Relaxed structures: GeBi2Sb2Te7

The amount of P in GeBi2Sb2Te7 was varied, by putting it in place of one Te atom (site 6 of 7) in cells of 36 and 12 atoms. In each cell the atoms and the lattice relaxed.

P substituting for Te (site 6 of 7) in GeBi2Sb2Te7 (P3m1), 4.76% P, relaxed in rev-vdW-DF2 (VASP):
{"group": "P31m", "cell": {"a": 7.473, "c": 23.564}, "sites": [["Bi", "3c", 0, 0.3196, 0.077], ["Bi", "3c", 0, 0.3325, 0.3423], ["Ge", "1a", 0, 0, 0.5047], ["Ge", "2b", "1/3", "2/3", 0.504], ["P", "1a", 0, 0, 0.989], ["Sb", "3c", 0, 0.6683, 0.661], ["Sb", "3c", 0, 0.6953, 0.9179], ["Te", "1a", 0, 0, 0.2651], ["Te", "1a", 0, 0, 0.7346], ["Te", "2b", "1/3", "2/3", 0.2662], ["Te", "2b", "1/3", "2/3", 0.7338], ["Te", "2b", "1/3", "2/3", 0.995], ["Te", "3c", 0, 0.3333, 0.5747], ["Te", "3c", 0, 0.3386, 0.8432], ["Te", "3c", 0, 0.6571, 0.1542], ["Te", "3c", 0, 0.6663, 0.4325]]}

P substituting for Te (site 6 of 7) in GeBi2Sb2Te7 (P3m1), 14.3% P, relaxed in rev-vdW-DF2 (VASP):
12
Lattice="4.2385 0 0 -2.1193 -3.6707 0 0 0 -23.3094" pbc="T T T"
Bi 2.119 -1.224 -21.778
Te 0 -2.447 -19.871
Te 0 0 -17.283
Bi 2.119 -1.224 -15.447
Te 0 -2.447 -13.267
Ge 0 0 -11.56
Te 2.119 -1.224 -9.867
Sb 0 -2.447 -7.8
Te 0 0 -6.044
Te 2.119 -1.224 -3.485
Sb 0 -2.447 -1.652
P 0 0 -0.147
